Triclinic Na2HgBr2I2 from first principles

Na2HgBr2I2 was modelled from Ag2HgBr2I2 (P1) by replacing Ag by Na.

Structure relaxed by HSE06 in our DFT code. Also run on that structure: G0W0@r2SCAN (VASP). Relaxed separately: r2SCAN (our DFT code).

Computing times, on virtual CPUs of a shared AMD EPYC server
Method | k-points | One run
HSE06 (our DFT code) | 3×3×2 | 76 s on 1 CPU
r2SCAN (our DFT code) | 5×5×4 | 3 min on 1 CPU
LAK (VASP) | 5×5×4 | not given
TM (VASP) | 5×5×4 | not given
HSE03+SOC (our DFT code) | 3×3×2 | 3 min on 4 CPUs
G0W0@r2SCAN (VASP) | 3×3×2 | not given
evGW@r2SCAN (VASP) | 2×2×2 | not given
One run is the wall time to compute the 7-atom cell from scratch, at fixed geometry with those k-points, plus any analysis of its bands, orbitals and charges, which differs between methods. Semilocal runs correct the energies, forces and stresses of HSE06 (our DFT code) and HSE03+SOC (our DFT code) for a coarse k-mesh, and a single run's time leaves them out.

The G0W0@r2SCAN gap is rough, as its basis and k-mesh aren't fully converged. Spin-orbit coupling is left out of the properties listed below, though the crystal holds Hg and I. The formation energy's elemental references include the Br2 molecule and the I2 molecule. The HSE06 k-mesh is coarse, which can put its gap about 0.05 eV off.

{"space_group": "P1 (No. 1)", "abc_angstrom": [6.499, 6.568, 8.124], "angles": [112.18, 112.06, 90.3], "sites": [["Br", "1a", 0.3819, 0.8541, 0.2253], ["Br", "1a", 0.6184, 0.6383, 0.7729], ["Na", "1a", 0.9991, 0.9827, 0.0017], ["Na", "1a", 0.2791, 0.7576, 0.4999], ["I", "1a", 0.1146, 0.1675, 0.7379], ["I", "1a", 0.8472, 0.388, 0.2587], ["Hg", "1a", 0.4952, 0.4914, 0.9966]]}

At 0 K, HSE06 finds no imaginary vibration at the zone centre.

Band gap (eV): HSE06 gives 3.45, G0W0@r2SCAN gives 4.74, r2SCAN gives 2.76
Formation energy (eV/atom): HSE06 gives −1.131, r2SCAN gives −1.195
Volume per atom (Å³): HSE06 gives 41.89, r2SCAN gives 39.89
Harmonic-mean electron mass (m_e): r2SCAN gives 0.547
Harmonic-mean hole mass (m_e): r2SCAN gives 1.25
Highest TO phonon at Γ (cm⁻¹): HSE06 gives 173, r2SCAN gives 183

In HSE06 the gap is direct. evGW@r2SCAN tends to overestimate gaps. The self-consistent evGW@r2SCAN in the program VASP gives a band gap of 5.45 eV.